Crystal record: Mn5Ni3O12 (Im-3)

The starting structure is that of Mn7CdO12 (R-3), with the Mn on one of its sites replaced by Ni, and Cd replaced by Mn.

Method
VASP relaxed the atoms and the lattice in PBE+U, with PBE PAW potentials (O, Mn_pv, Ni_pv), a 520 eV cutoff, Gaussian smearing of 0.05 eV, U = 3.9 eV on Mn d, U = 6.2 eV on Ni d and 5×5×5 k-points along the computed cell's own vectors. r2SCAN was run once at that geometry, with no U, from the same starting spins. The spins are collinear and spin–orbit coupling is left out, so no moment has an orbital part. An atom's moment is the part within a sphere round it, so the atoms' moments needn't add up to the cell's. In a test, such moments on V to Ni lay typically 0.2 to 0.4 μB from measured ordered moments. In a test, a search of spin orders like the one below ended with antiparallel spins for three in four known antiferromagnets, and with parallel ones for seven in eight ferromagnets.

Computing times, on virtual CPUs of a shared Intel Xeon server
Method | k-points | Work | Runs | Total CPU time
PBE+U (VASP) | 5×5×5 | 1 cell of 20 atoms, relaxed | 22 | 15 h
r2SCAN (VASP) | 5×5×5 | 1 cell of 20 atoms, fixed geometry | 1 | 26 min
A total includes any relaxation, mostly from another method's geometry, and further runs for band edges, spin states, other properties or references, whose cells and meshes can differ.

The PBE+U formation energy is against the pure elements, each relaxed by the same method but with no U on Mn or Ni. It includes the fitted corrections of Wang et al. (2021) that the Materials Project uses: −0.687 eV for each O, −1.668 eV for each Mn and −2.541 eV for each Ni. In a test on known compounds, such values lay typically 0.05 eV per atom from measured enthalpies, and over 0.18 in one case of ten. It doesn't show whether the crystal is stable against other compounds.

Results
Property | Method and value
Net spin moment of the 20-atom cell | PBE+U gives 1.00 μB, r2SCAN gives 1.01 μB
Formation energy | PBE+U gives −1.569 eV/atom
Volume | PBE+U gives 9.72 Å³ per atom

In PBE+U the state given has antiparallel spins that don't cancel, and a gap at the computed k-points. Its spins started with sizes of 5 μB on Mn and 3 μB on Ni. The crystal was first relaxed from a start with parallel spins, and two other patterns of signs were then tried at that geometry. The lower lay 12 meV per atom of Mn or Ni below the first state, so it was relaxed in its turn and is the one given. The first had parallel spins, with a net moment of 23.00 μB for this cell. An order that wasn't tried may lie lower. The relaxation kept the symmetry of the atoms and their starting spins. Any distortions of under 0.02 Å were then averaged out. The crystal started in the space group R-3 and ended in Im-3. That change may belong to this one state at 0 K, and need not be seen in a sample.

Structure
The crystal is cubic, Im-3 (No. 204), with a = 7.298 Å. These and the sites are of the conventional cell, and the computed one has 20 atoms.

Element | Site | Position | Spin moment in PBE+U (μB) | Spin moment in r2SCAN (μB)
O | 24g | 0, 0.1853, 0.2998 | −0.09 | −0.05
Mn | 8c | 1/4, 1/4, 1/4 | 3.04 | 2.78
Mn | 2a | 0, 0, 0 | −4.66 | −4.60
Ni | 6b | 0, 0, 1/2 | −1.76 | −1.61